Trigonal Ni2OSe from first principles

This crystal was built from Mn2OSe (R-3m; itself made from MnSe by substitution) by replacing Mn by Cd, then replacing Cd by Ni.

How was it computed?
Structure relaxed by PBEsol in the program VASP. Also run on that structure: r2SCAN (VASP). Relaxed separately: the machine-learned potential SevenNet-l3i5.

Computing times, on virtual CPUs of a shared server
Method | k-points | One run
PBEsol (VASP) | 11×11×11 | 1.9 min on 1 CPU
r2SCAN (VASP) | 11×11×11 | 16 min on 1 CPU
SevenNet-l3i5 | n/a | under 1 s on 1 CPU
One run is the wall time to compute the 4-atom cell from scratch, at fixed geometry with those k-points, plus any analysis of its bands, orbitals and charges, which differs between methods.

A machine-learned potential finds that this structure, once disturbed, distorts and gains at least 61 meV per atom. The density of states is a broadened average over interpolated bands, and can be 20% or more from the value at the Fermi level itself. The properties listed below are for a state with no moment on Ni. The Fermi velocity is from interpolated bands, which at times puts it 10 to 20% too low.

Where are the atoms?
Trigonal, R-3m (No. 166, hexagonal axes), with a = 3.164 Å, c = 15.730 Å
O 3a (0, 0, 0)
Ni 6c (0, 0, 0.2633)
Se 3b (0, 0, 1/2)

What does the calculation predict?
Property | Method and value
Formation energy (eV/atom) | PBEsol gives −0.298
Volume per atom (Å³) | PBEsol gives 11.36, SevenNet-l3i5 gives 12.51
Bulk modulus (GPa) | SevenNet-l3i5 gives 157
Density of states at E_F (states/eV per atom) | PBEsol gives 0.75, r2SCAN gives 0.66
Highest phonon at Γ (cm⁻¹) | SevenNet-l3i5 gives 331
Mean Fermi velocity (10⁵ m/s) | PBEsol gives 3.0, r2SCAN gives 3.2

It has no band gap in PBEsol, and the states at the Fermi level are mainly Ni d. Local-orbital revPBE in the program SIESTA disagrees on the formation energy, giving −0.117 eV/atom.

What is known of its stability?
At 0 K, local-orbital revPBE in the program SIESTA finds it unstable, with imaginary vibration at the zone centre (down to 103i cm⁻¹).